Relaxed structures: TaMo3S6Se2

One point defect at a time was put into TaMo3S6Se2: S vacancy (site 2 of 3); Se vacancy. The perfect cell has 48 atoms. Its lattice was held, and the atoms relaxed.

A neutral S vacancy (site 2 of 3) in TaMo3S6Se2 (P-6m2), 48-atom cell, relaxed in r2SCAN+D3(BJ):
{"group": "P3m1", "cell": {"a": 6.477, "c": 24.939}, "sites": [["Mo", "1a", 0, 0, 0.2448], ["Mo", "1a", 0, 0, 0.7547], ["Mo", "1c", "2/3", "1/3", 0.0003], ["Mo", "3d", 0, 0.5, 0.7547], ["Mo", "3d", 0.1659, 0.3318, 0.0008], ["Mo", "3d", 0.5, 0, 0.2447], ["S", "1a", 0, 0, 0.9413], ["S", "1c", "2/3", "1/3", 0.1833], ["S", "1c", "2/3", "1/3", 0.3061], ["S", "1c", "2/3", "1/3", 0.6933], ["S", "1c", "2/3", "1/3", 0.8162], ["S", "3d", 0.006, 0.503, 0.9392], ["S", "3d", 0.1664, 0.3329, 0.1833], ["S", "3d", 0.1666, 0.3332, 0.8162], ["S", "3d", 0.1667, 0.3334, 0.6933], ["S", "3d", 0.1668, 0.3335, 0.3062], ["S", "3d", 0.5014, 0.0028, 0.0617], ["Se", "1a", 0, 0, 0.4304], ["Se", "1a", 0, 0, 0.5693], ["Se", "3d", 0, 0.5, 0.5693], ["Se", "3d", 0.5, 0, 0.4304], ["Ta", "1c", "2/3", "1/3", 0.4998], ["Ta", "3d", 0.1667, 0.3333, 0.4998]]}

A neutral S vacancy (site 2 of 3) in TaMo3S6Se2 (P-6m2), 48-atom cell, relaxed in rVV10:
{"group": "P3m1", "cell": {"a": 6.57, "c": 25.134}, "sites": [["Mo", "1a", 0, 0, 0.2441], ["Mo", "1a", 0, 0, 0.7555], ["Mo", "1c", "2/3", "1/3", 0.0004], ["Mo", "3d", 0, 0.5, 0.7555], ["Mo", "3d", 0.166, 0.332, 0.0008], ["Mo", "3d", 0.5, 0, 0.2439], ["S", "1a", 0, 0, 0.941], ["S", "1c", "2/3", "1/3", 0.1821], ["S", "1c", "2/3", "1/3", 0.3058], ["S", "1c", "2/3", "1/3", 0.6937], ["S", "1c", "2/3", "1/3", 0.8174], ["S", "3d", 0.0056, 0.5028, 0.9388], ["S", "3d", 0.1664, 0.3329, 0.1821], ["S", "3d", 0.1666, 0.3331, 0.8174], ["S", "3d", 0.1667, 0.3334, 0.6937], ["S", "3d", 0.1667, 0.3335, 0.3058], ["S", "3d", 0.5013, 0.0026, 0.0621], ["Se", "1a", 0, 0, 0.4294], ["Se", "1a", 0, 0, 0.5701], ["Se", "3d", 0, 0.5, 0.5701], ["Se", "3d", 0.5, 0, 0.4294], ["Ta", "1c", "2/3", "1/3", 0.4998], ["Ta", "3d", 0.1667, 0.3333, 0.4998]]}

A neutral Se vacancy in TaMo3S6Se2 (P-6m2), 48-atom cell, relaxed in r2SCAN+D3(BJ):
{"group": "P3m1", "cell": {"a": 6.477, "c": 24.939}, "sites": [["Mo", "1a", 0, 0, 0.2452], ["Mo", "1a", 0, 0, 0.755], ["Mo", "1c", "2/3", "1/3", 0], ["Mo", "3d", "1/6", 0.3333, 0], ["Mo", "3d", 0.5, 0, 0.245], ["Mo", "3d", 0.5, 0, 0.7549], ["S", "1a", 0, 0, 0.0614], ["S", "1a", 0, 0, 0.9386], ["S", "1c", "2/3", "1/3", 0.1836], ["S", "1c", "2/3", "1/3", 0.3065], ["S", "1c", "2/3", "1/3", 0.6934], ["S", "1c", "2/3", "1/3", 0.8163], ["S", "3d", 0, 0.5, 0.0614], ["S", "3d", 0.1664, 0.3328, 0.6935], ["S", "3d", 0.1665, 0.3331, 0.1836], ["S", "3d", 0.1668, 0.3335, 0.8163], ["S", "3d", 0.167, 0.334, 0.3065], ["S", "3d", 0.5, 0, 0.9386], ["Se", "1a", 0, 0, 0.4246], ["Se", "3d", 0.0027, 0.5014, 0.5689], ["Se", "3d", 0.0046, 0.5023, 0.4327], ["Ta", "1c", "2/3", "1/3", 0.5], ["Ta", "3d", 0.1549, 0.3098, 0.5003]]}

A neutral Se vacancy in TaMo3S6Se2 (P-6m2), 48-atom cell, relaxed in rVV10:
{"group": "P3m1", "cell": {"a": 6.57, "c": 25.134}, "sites": [["Mo", "1a", 0, 0, 0.2446], ["Mo", "1a", 0, 0, 0.7553], ["Mo", "1c", "2/3", "1/3", 0.9999], ["Mo", "3d", 0.1667, 0.3333, 0.9999], ["Mo", "3d", 0.5, 0, 0.7551], ["Mo", "3d", 0.5, 0, 0.2444], ["S", "1a", 0, 0, 0.0618], ["S", "1a", 0, 0, 0.9381], ["S", "1c", "2/3", "1/3", 0.1826], ["S", "1c", "2/3", "1/3", 0.3064], ["S", "1c", "2/3", "1/3", 0.6933], ["S", "1c", "2/3", "1/3", 0.817], ["S", "3d", 0, 0.5, 0.0618], ["S", "3d", 0.1664, 0.3328, 0.6933], ["S", "3d", 0.1666, 0.3331, 0.1826], ["S", "3d", 0.1668, 0.3335, 0.817], ["S", "3d", 0.167, 0.334, 0.3063], ["S", "3d", 0.5, 0, 0.9381], ["Se", "1a", 0, 0, 0.4238], ["Se", "3d", 0.0026, 0.5013, 0.5702], ["Se", "3d", 0.0044, 0.5022, 0.4324], ["Ta", "1c", "2/3", "1/3", 0.5003], ["Ta", "3d", 0.1544, 0.3088, 0.501]]}
